Crystal record: Hg6Sb3As (R-3m)

Hg6Sb3As was modelled from Zn6P3As (R-3m; itself made from Zn3P2 by substitution) by replacing P by Sb, then replacing Zn by Cd, then replacing Cd by Hg.

How was it computed?
The geometry is from r2SCAN (VASP, 500 eV cutoff) under symmetry constraints. Values from PBEsol (VASP) and the machine-learned potential SevenNet-l3i5 follow a separate relaxation.

Computing times, on virtual CPUs of a shared Intel Xeon server
Method | k-points | One run
r2SCAN (VASP) | 5×5×5 | not given
r2SCAN (GPAW) | 5×5×5 | 11 min on 8 CPUs
PBEsol (VASP) | 5×5×5 | not given
r2SCAN+rVV10 (VASP) | 5×5×5 | not given
HSEsol (VASP) | 3×3×3 | not given
SevenNet-l3i5 | n/a | under 1 s on 1 CPU
One run is the wall time to compute the 10-atom cell from scratch, at fixed geometry with those k-points, plus any analysis of its bands, orbitals and charges, which differs between methods.

A machine-learned potential finds that this structure, once disturbed, distorts and gains at least 95 meV per atom. The density of states is a broadened average over interpolated bands, and can be 20% or more from the value at the Fermi level itself.

Where are the atoms?
The crystal is trigonal (R-3m). Its primitive cell in POSCAR format:
Hg6Sb3As
1.0
4.617 2.6656 4.1149
-4.617 2.6656 4.1149
0 -5.3313 4.1149
Sb Hg As
3 6 1
Direct
0 0.5 0.5
0.5 0.5 0
0.5 0 0.5
0.2525 0.7806 0.2525
0.2525 0.2525 0.7806
0.7475 0.2194 0.7475
0.7475 0.7475 0.2194
0.2194 0.7475 0.7475
0.7806 0.2525 0.2525
0 0 0

What does the calculation predict?
Property | r2SCAN | PBEsol | SevenNet-l3i5
Formation energy (eV/atom) | 0.264 | 0.229 | 0.174
Volume per atom (Å³) | 30.39 | 29.40 | 32.26
Bulk modulus (GPa) | n/a | n/a | 35
Density of states at E_F (states/eV per atom) | 0.42 | 0.47 | n/a

It has no band gap in r2SCAN. With 6×6×6 k-points in place of 5×5×5, r2SCAN gives a density of states at E_F of 0.46 states/eV per atom.

What is known of its stability?
At 0 K, SevenNet-l3i5 finds it unstable, with imaginary vibration at the zone centre (down to 40i cm⁻¹). In r2SCAN it is unstable against its elements.